Crystal record: DyFe6Ga6 (Immm)

The starting structure is Materials Project mp-1104284.

Method
VASP relaxed the atoms and the lattice in PBE, with PBE PAW potentials (Fe_pv, Ga_d, Dy_3), a 520 eV cutoff, Gaussian smearing of 0.1 eV and 6×6×6 k-points along the computed cell's own vectors. The spins are collinear and spin–orbit coupling is left out, so no moment has an orbital part. An atom's moment is the part within a sphere round it, so the atoms' moments needn't add up to the cell's. In a test, such moments on V to Ni lay typically 0.2 to 0.4 μB from measured ordered moments. In a test, a search of spin orders like the one below ended with antiparallel spins for three in four known antiferromagnets, and with parallel ones for seven in eight ferromagnets.

Computing times, on virtual CPUs of a shared Intel Xeon server
Method | k-points | Work | Runs | Total CPU time
PBE (VASP) | 6×6×6 | 1 cell of 13 atoms, relaxed | 6 | 4.2 h
A total includes any relaxation, mostly from another method's geometry, and further runs for band edges, spin states, other properties or references, whose cells and meshes can differ.

The 4f electrons of Dy are frozen in the core, as in Dy³⁺, so no computed moment includes theirs. By Hund's rules the free ion has 10 μB, from spin and orbit together, and a crystal's field can lower that. The PBE formation energy is against the pure elements, each relaxed by the same method, and has no fitted corrections. In a test on known compounds, such values lay typically 0.05 eV per atom from measured enthalpies, and over 0.18 in one case of ten. It doesn't show whether the crystal is stable against other compounds.

Structure
The crystal is orthorhombic, Immm (No. 71), with a = 5.026 Å, b = 8.506 Å, c = 8.654 Å. These and the sites are of the conventional cell, and the computed one has 13 atoms.

Element | Site | Position | Spin moment in PBE, without the 4f electrons of Dy (μB)
Fe | 4h | 1/2, 0.2432, 0 | 1.98
Fe | 8k | 1/4, 1/4, 1/4 | 1.93
Ga | 4g | 0, 0.3327, 0 | −0.05
Ga | 4i | 0, 0, 0.3442 | −0.06
Ga | 4j | 1/2, 0, 0.1837 | −0.07
Dy | 2a | 0, 0, 0 | −0.21

Results
Net spin moment of the 13-atom cell, without the 4f electrons of Dy: PBE gives 10.95 μB
Formation energy: PBE gives −0.314 eV/atom
Volume: PBE gives 14.23 Å³ per atom

In PBE the state given has parallel spins, and no gap or one of under 0.1 eV. Its spins started with sizes of 3 μB on Fe. The crystal was first relaxed from a start with parallel spins, and two other patterns of signs were then tried at that geometry. The first state is the one given. The nearest other had antiparallel spins that cancel, and lay 23 meV per atom of Fe above it. An order that wasn't tried may lie lower. The relaxation kept the symmetry of the atoms and their starting spins. Any distortions of under 0.02 Å were then averaged out.